La2Pb2SO3Cl2 (Pm)

This crystal was built from LaPbO2Cl (P21/m) by replacing 25% of the O by S in an ordered pattern.

Method
HSE06: hybrid DFT (our DFT code), gave the structure
r2SCAN: meta-GGA DFT (our DFT code), relaxed for itself
SevenNet-0+D3(BJ): machine-learned potential, relaxed for itself

Computing times, on virtual CPUs of a shared Intel Xeon server
Method | k-points | One run
HSE06 (our DFT code) | 3×4×2 | 5.7 min on 1 CPU
r2SCAN (our DFT code) | 4×6×3 | 2.2 min on 2 CPUs
r2SCAN+rVV10 (our DFT code) | 4×6×3 | 2.5 min on 1 CPU
HSE12 (VASP) | 2×4×2 | not given
SevenNet-0+D3(BJ) | n/a | under 1 s on 1 CPU
One run is the wall time to compute the 10-atom cell from scratch, at fixed geometry with those k-points, plus any analysis of its bands, orbitals and charges, which differs between methods. Semilocal runs correct the energies, forces and stresses of HSE06 (our DFT code) for a coarse k-mesh, and a single run's time leaves them out.

An atom moved by 1.1 Å as the cell relaxed, so its bonds may not be those that it was built with. The cell's proportions changed by 33% as it relaxed. Spin-orbit coupling is left out of the properties listed below, though the crystal holds Pb. The formation energy's elemental references include the S8 molecule. The HSE06 k-mesh is coarse, which can put its gap about 0.05 eV off.

Structure
data_La2Pb2SO3Cl2
_symmetry_space_group_name_H-M 'Pm'
_symmetry_Int_Tables_number 6
_cell_length_a 7.145
_cell_length_b 4.073
_cell_length_c 8.688
_cell_angle_alpha 90
_cell_angle_beta 106.21
_cell_angle_gamma 90
loop_
_atom_site_label
_atom_site_fract_x
_atom_site_fract_y
_atom_site_fract_z
S1 0.9667 0 0.7981
O1 0.074 0.5 0.1042
O2 0.3385 0 0.4006
O3 0.6008 0.5 0.6124
Cl1 0.4556 0 0.8536
Cl2 0.5834 0.5 0.1843
La1 0.2413 0 0.118
La2 0.7714 0.5 0.9032
Pb1 0.6882 0 0.5004
Pb2 0.2802 0.5 0.5253

Stability
At 0 K, HSE06 finds no imaginary vibration at the zone centre.

Properties
Property | HSE06 | r2SCAN | SevenNet-0+D3(BJ)
Band gap (eV) | 3.62 | 3.04 | n/a
Formation energy (eV/atom) | −2.147 | −2.304 | −2.173
Volume per atom (Å³) | 24.28 | 24.12 | 22.92
Bulk modulus (GPa) | n/a | n/a | 41
Harmonic-mean electron mass (m_e) | n/a | 0.755 | n/a